Relaxed structures: GeSi2

Films of GeSi2 with (001) faces were cut to different thicknesses. Hydrogen caps every broken bond. Indices refer to the conventional cell of the ordered crystal (C2/m). On the cubic axes of the simpler crystal in which Si and Ge aren't told apart, (001) is of the type {331}. The in-plane lattice was held at the bulk's, and all atoms relaxed.

GeSi2 (C2/m), relaxed in PBE (GPAW):
{"group": "C2/m", "cell": {"a": 17.119, "b": 3.939, "c": 7.878, "beta": 103.33}, "sites": [["Ge", "4i", 0.0434, 0.5, 0.6482], ["Ge", "4i", 0.2062, 0, 0.9788], ["Si", "4i", 0.0415, 0.5, 0.1442], ["Si", "4i", 0.1231, 0, 0.1908], ["Si", "4i", 0.1269, 0, 0.6839], ["Si", "4i", 0.2088, 0, 0.4786]]}

The (001) surface of GeSi2 (C2/m), 3.8 Å film, hydrogen-capped, relaxed in PBE (GPAW):
12
Lattice="3.9387 0 0 -1.9693 8.5593 0 0 0 18.6278" pbc="T T F"
H 1.969 4.426 6.524
H 0 7.442 7.251
H 0 1.214 7.718
Si 1.969 5.015 7.91
Si 0 6.292 8.224
Ge 0 1.763 9.181
Ge 1.969 3.165 9.446
Si 0 7.195 10.403
Si 1.969 8.472 10.718
H 1.969 3.714 10.91
H 0 6.045 11.376
H 0 0.502 12.104

The (001) surface of GeSi2 (C2/m), 11.5 Å film, hydrogen-capped, relaxed in PBE (GPAW):
24
Lattice="3.9387 0 0 -1.9693 8.5593 0 0 0 26.2945" pbc="T T F"
H 1.969 4.49 6.533
H 0 7.449 7.26
H 0 1.129 7.722
Si 1.969 5.036 7.938
Si 0 6.32 8.259
Ge 0 1.738 9.167
Ge 1.969 3.157 9.458
Si 0 7.211 10.451
Si 1.969 8.511 10.801
Si 1.969 3.985 11.722
Ge 0 5.355 12.011
Si 0 0.894 12.991
Si 1.969 2.218 13.303
Ge 0 6.316 14.284
Si 1.969 7.686 14.572
Si 1.969 3.16 15.493
Si 0 4.461 15.843
Ge 1.969 8.515 16.837
Ge 1.969 1.374 17.127
Si 0 5.352 18.036
Si 1.969 6.635 18.357
H 1.969 1.983 18.572
H 0 4.222 19.034
H 1.969 7.182 19.762

The (001) surface of GeSi2 (C2/m), 19.2 Å film, hydrogen-capped, relaxed in PBE (GPAW):
36
Lattice="3.9387 0 0 -1.9693 8.5593 0 0 0 33.9613" pbc="T T F"
H 1.969 4.496 6.54
H 0 7.447 7.267
H 0 1.112 7.726
Si 1.969 5.036 7.947
Si 0 6.32 8.269
Ge 0 1.73 9.167
Ge 1.969 3.148 9.457
Si 0 7.212 10.462
Si 1.969 8.514 10.813
Si 1.969 3.975 11.721
Ge 0 5.343 12.006
Si 0 0.9 13.005
Si 1.969 2.226 13.323
Ge 0 6.301 14.278
Si 1.969 7.666 14.558
Si 1.969 3.171 15.523
Si 0 4.479 15.878
Ge 1.969 8.495 16.819
Ge 1.969 1.361 17.143
Si 0 5.377 18.084
Si 1.969 6.685 18.439
Si 1.969 2.189 19.403
Ge 0 3.555 19.683
Si 1.969 7.63 20.638
Si 1.969 0.397 20.956
Ge 0 4.513 21.955
Si 1.969 5.881 22.24
Si 1.969 1.342 23.149
Si 0 2.644 23.499
Ge 1.969 6.708 24.505
Ge 0 8.126 24.795
Si 0 3.535 25.692
Si 1.969 4.82 26.014
H 1.969 0.184 26.236
H 0 2.409 26.695
H 1.969 5.36 27.422
